Crystal record: Mg3Zn2CdSe6 (P31m)

This crystal was modelled from MgZnTe2 (P3m1; itself made from ZnTe by substitution) by replacing 33.3% of the Zn by Cd in an ordered pattern, then replacing Te by Se.

VASP relaxed the cell in PBEsol, with PBE PAW potentials (Mg, Zn, Se, Cd), a 520 eV cutoff, Gaussian smearing of 0.02 eV. That geometry also served for the hybrid HSEsol (our DFT code). A copy was also relaxed with the machine-learned potential MACE-MPA-0.

Computing times, on virtual CPUs of a shared Intel Xeon (Granite Rapids) server
Method | k-points | One run
PBEsol (VASP) | 3×4×4 | not given
r2SCAN+D4 (our DFT code) | 3×4×4 | 64 s on 1 CPU
HSEsol (our DFT code) | 2×2×2 | 3.6 min on 1 CPU
MACE-MPA-0 | n/a | under 1 s on 1 CPU
One run is the wall time to compute the 12-atom cell from scratch, at fixed geometry with those k-points, plus any analysis of its bands, orbitals and charges, which differs between methods.

{"space_group": "P31m (No. 157)", "abc_angstrom": [7.186, 7.186, 6.761], "angles": [90, 90, 120], "sites": [["Mg", "3c", 0, 0.6611, 0.0018], ["Cd", "1a", 0, 0, 0.5016], ["Zn", "2b", 0.3333, 0.6667, 0.4991], ["Se", "3c", 0, 0.6468, 0.6198], ["Se", "1a", 0, 0, 0.1103], ["Se", "2b", 0.3333, 0.6667, 0.1374]]}

Band gap (eV): PBEsol gives 1.49, HSEsol gives 2.52
Formation energy (eV/atom): PBEsol gives −0.914, MACE-MPA-0 gives −0.974
Volume per atom (Å³): PBEsol gives 25.19, MACE-MPA-0 gives 26.50
Mean static permittivity: PBEsol gives 8.9
Bulk modulus (GPa): PBEsol gives 53, MACE-MPA-0 gives 47
Harmonic-mean electron mass (m_e): PBEsol gives 0.124

In PBEsol the gap is direct; the valence edge is mainly Se p. Local-orbital PBE+D3 in the program CP2K has no result, as it failed a test of convergence.

At 0 K, PBEsol finds no imaginary vibration at the zone centre.